Relaxed structures: AlBN2

In AlBN2, every B atom was replaced by P, Ga or In. Each began in the structure of AlBN2, and the atoms and the lattice relaxed within its symmetry.

AlBN2 (P3m1), unstable to distortion according to a learned potential, relaxed in PBE+D3(BJ) (VASP):
{"group": "P3m1", "cell": {"a": 2.864, "c": 20.456}, "sites": [["Al", "1a", 0, 0, 0.0862], ["Al", "1a", 0, 0, 0.4178], ["Al", "1a", 0, 0, 0.5876], ["B", "1a", 0, 0, 0.2497], ["B", "1a", 0, 0, 0.7516], ["B", "1a", 0, 0, 0.9167], ["N", "1b", "1/3", "2/3", 0.2493], ["N", "1b", "1/3", "2/3", 0.582], ["N", "1b", "1/3", "2/3", 0.9161], ["N", "1c", "2/3", "1/3", 0.0802], ["N", "1c", "2/3", "1/3", 0.4116], ["N", "1c", "2/3", "1/3", 0.7512]]}

AlPN2 (P3m1), unstable to distortion according to a learned potential, relaxed in PBE+D3(BJ) (VASP):
{"group": "P3m1", "cell": {"a": 3.082, "c": 18.658}, "sites": [["Al", "1a", 0, 0, 0.0776], ["Al", "1a", 0, 0, 0.4151], ["Al", "1a", 0, 0, 0.6015], ["N", "1b", "1/3", "2/3", 0.2484], ["N", "1b", "1/3", "2/3", 0.604], ["N", "1b", "1/3", "2/3", 0.9128], ["N", "1c", "2/3", "1/3", 0.0665], ["N", "1c", "2/3", "1/3", 0.4174], ["N", "1c", "2/3", "1/3", 0.765], ["P", "1a", 0, 0, 0.213], ["P", "1a", 0, 0, 0.7791], ["P", "1a", 0, 0, 0.8997]]}

AlGaN2 (P3m1), unstable to distortion according to a learned potential, relaxed in PBE+D3(BJ) (VASP):
{"group": "P3m1", "cell": {"a": 3.16, "c": 20.983}, "sites": [["Al", "1a", 0, 0, 0.0833], ["Al", "1a", 0, 0, 0.416], ["Al", "1a", 0, 0, 0.5837], ["Ga", "1a", 0, 0, 0.2497], ["Ga", "1a", 0, 0, 0.7502], ["Ga", "1a", 0, 0, 0.9171], ["N", "1b", "1/3", "2/3", 0.2497], ["N", "1b", "1/3", "2/3", 0.5838], ["N", "1b", "1/3", "2/3", 0.9168], ["N", "1c", "2/3", "1/3", 0.0833], ["N", "1c", "2/3", "1/3", 0.4159], ["N", "1c", "2/3", "1/3", 0.7505]]}

AlInN2 (P3m1), relaxed in PBE+D3(BJ) (VASP):
{"group": "P3m1", "cell": {"a": 3.048, "c": 15.959}, "sites": [["Al", "1a", 0, 0, 0.1299], ["Al", "1a", 0, 0, 0.4626], ["Al", "1a", 0, 0, 0.6158], ["In", "1a", 0, 0, 0.2965], ["In", "1a", 0, 0, 0.7819], ["In", "1a", 0, 0, 0.9634], ["N", "1b", "1/3", "2/3", 0.201], ["N", "1b", "1/3", "2/3", 0.5392], ["N", "1b", "1/3", "2/3", 0.8726], ["N", "1c", "2/3", "1/3", 0.0589], ["N", "1c", "2/3", "1/3", 0.3922], ["N", "1c", "2/3", "1/3", 0.6861]]}

AlPN2 (P3m1), held on the lattice of AlBN2, relaxed in PBE+D3(BJ) (VASP):
{"group": "P3m1", "cell": {"a": 2.864, "c": 20.466}, "sites": [["Al", "1a", 0, 0, 0.1065], ["Al", "1a", 0, 0, 0.4293], ["Al", "1a", 0, 0, 0.5868], ["N", "1b", "1/3", "2/3", 0.2698], ["N", "1b", "1/3", "2/3", 0.5638], ["N", "1b", "1/3", "2/3", 0.9449], ["N", "1c", "2/3", "1/3", 0.0896], ["N", "1c", "2/3", "1/3", 0.4123], ["N", "1c", "2/3", "1/3", 0.7487], ["P", "1a", 0, 0, 0.2321], ["P", "1a", 0, 0, 0.7117], ["P", "1a", 0, 0, 0.9046]]}
